Relaxed structures: In2Ga2AlP5

In In2Ga2AlP5, every Ga atom was replaced by B, As or Sb. Each began in the structure of In2Ga2AlP5, and the atoms and the lattice relaxed within its symmetry.

In2Sb2AlP5 (Cm), held on the lattice of In2Ga2AlP5, relaxed in PBEsol (VASP):
{"group": "Cm", "cell": {"a": 6.879, "b": 3.972, "c": 16.42, "beta": 98.03}, "sites": [["Al", "2a", 0.2704, 0, 0.2121], ["In", "2a", 0.1663, 0.5, 0.3979], ["In", "2a", 0.2984, 0.5, 0.7953], ["P", "2a", 0.0209, 0, 0.4619], ["P", "2a", 0.115, 0.5, 0.246], ["P", "2a", 0.1531, 0, 0.8591], ["P", "2a", 0.2233, 0, 0.0709], ["P", "2a", 0.2482, 0.5, 0.6437], ["Sb", "2a", 0.364, 0.5, 0.993], ["Sb", "2a", 0.3903, 0, 0.5701]]}
